Relaxed structures: YScAlN3

A uniaxial stress strained YScAlN3 along [001]. Positive strain is tensile. Indices refer to the conventional cell of the ordered crystal (Imm2). The atoms and the rest of the lattice relaxed, so that the only stress is the imposed one.

YScAlN3 (Imm2), -1.2% uniaxial strain along [001], relaxed in PBEsol (VASP):
{"group": "Imm2", "cell": {"a": 3.147, "b": 4.647, "c": 9.328}, "sites": [["Al", "2a", 0, 0, 0.3347], ["N", "2b", 0, 0.5, 0.3438], ["N", "2b", 0, 0.5, 0.6767], ["N", "2b", 0, 0.5, 0.9795], ["Sc", "2a", 0, 0, 0.9995], ["Y", "2a", 0, 0, 0.6658]]}

YScAlN3 (Imm2), +1.2% uniaxial strain along [001], relaxed in PBEsol (VASP):
{"group": "Imm2", "cell": {"a": 3.138, "b": 4.611, "c": 9.555}, "sites": [["Al", "2a", 0, 0, 0.3358], ["N", "2b", 0, 0.5, 0.3436], ["N", "2b", 0, 0.5, 0.6766], ["N", "2b", 0, 0.5, 0.9796], ["Sc", "2a", 0, 0, 0.9977], ["Y", "2a", 0, 0, 0.6667]]}

YScAlN3 (Imm2), +2.4% uniaxial strain along [001], relaxed in PBEsol (VASP):
{"group": "Imm2", "cell": {"a": 3.135, "b": 4.593, "c": 9.668}, "sites": [["Al", "2a", 0, 0, 0.3364], ["N", "2b", 0, 0.5, 0.3435], ["N", "2b", 0, 0.5, 0.6764], ["N", "2b", 0, 0.5, 0.9797], ["Sc", "2a", 0, 0, 0.9968], ["Y", "2a", 0, 0, 0.6672]]}

YScAlN3 (Imm2), +2.4% uniaxial strain along [001], other dimensions held, relaxed in PBEsol (VASP):
{"group": "Imm2", "cell": {"a": 3.142, "b": 4.63, "c": 9.668}, "sites": [["Al", "2a", 0, 0, 0.3363], ["N", "2b", 0, 0.5, 0.3435], ["N", "2b", 0, 0.5, 0.6765], ["N", "2b", 0, 0.5, 0.9796], ["Sc", "2a", 0, 0, 0.997], ["Y", "2a", 0, 0, 0.6671]]}
